Crystal record: Pt4Ni6LiAu (I4/mmm)

This crystal was built from Pt2Pd3Cu (P4/mmm) by replacing 50% of the Cu by Li in an ordered pattern, then replacing Cu by Au, then replacing Pd by Ni.

We optimised the atoms and lattice with plane-wave PBEsol in our DFT code, keeping the symmetry. We then ran PBEsol+SOC (VASP) on the result. For comparison we relaxed it with the hybrid HSE12s (our DFT code).

Computing times, on virtual CPUs of a shared AMD EPYC server
Method | k-points | One run
PBEsol (our DFT code) | 7×7×7 | 90 s on 1 CPU
PBEsol+SOC (VASP) | 7×7×7 | not given
r2SCAN (our DFT code) | 7×7×7 | 94 s on 1 CPU
TM (VASP) | 7×7×7 | not given
HSE12s (our DFT code) | 7×7×7 | 1.7 min on 16 CPUs
PBEsol+DMFT (w2dynamics) | 10×10×10 | not given
One run is the wall time to compute the 12-atom cell from scratch, at fixed geometry with those k-points, plus any analysis of its bands, orbitals and charges, which differs between methods. DMFT's k-points and times are for primitive cells, which can have fewer atoms, and one run covers its bands and all the iterations of its loop.

HSE12s tends to make a metal's bands too wide and its moments too large, so a GGA is often nearer to measurement. HSE12s is a refit of the screened hybrid HSE06, with more exact exchange of half the range. The density of states is a broadened average over interpolated bands, and can be 20% or more from the value at the Fermi level itself. The spins were started parallel, and another order may lie lower.

The crystal is tetragonal (I4/mmm). Its primitive cell in fractional coordinates:
a, b, c = 3.753, 3.753, 11.146 Å; α, β, γ = 99.69°, 99.69°, 90°
Li 0.25 0.75 0.5
Au 0.75 0.25 0.5
Ni 0 0 0
Ni 0.5 0.5 0
Ni 0.1658 0.1658 0.3315
Ni 0.6658 0.6658 0.3315
Ni 0.3342 0.3342 0.6685
Ni 0.8342 0.8342 0.6685
Pt 0.0835 0.5835 0.167
Pt 0.5836 0.0836 0.1673
Pt 0.4165 0.9165 0.833
Pt 0.9164 0.4164 0.8327

Formation energy (eV/atom): PBEsol gives −0.086
Spin moment per atom (μB): PBEsol gives 0.36, HSE12s gives 0.63, PBEsol+SOC gives 0.30
Volume per atom (Å³): PBEsol gives 12.71
Bulk modulus (GPa): PBEsol gives 205
Density of states within 0.4 eV of E_F (states/eV per atom): PBEsol gives 1.34, HSE12s gives 0.36, PBEsol+SOC gives 1.37
Shear modulus (GPa): PBEsol gives 93

It has no band gap in PBEsol, and the states at the Fermi level are mainly Ni d and Pt d. It has none in HSE12s either. Dynamical mean-field theory (PBEsol+DMFT in w2dynamics; U = 8.5 eV and J = 0.93 eV on Ni d) describes the paramagnet at 600 K. Such results depend on U and J. The paramagnet is a Fermi liquid. It has a mass enhancement of 1.9 and no large unscreened d moment.

At 0 K, PBEsol finds no imaginary vibration at the zone centre.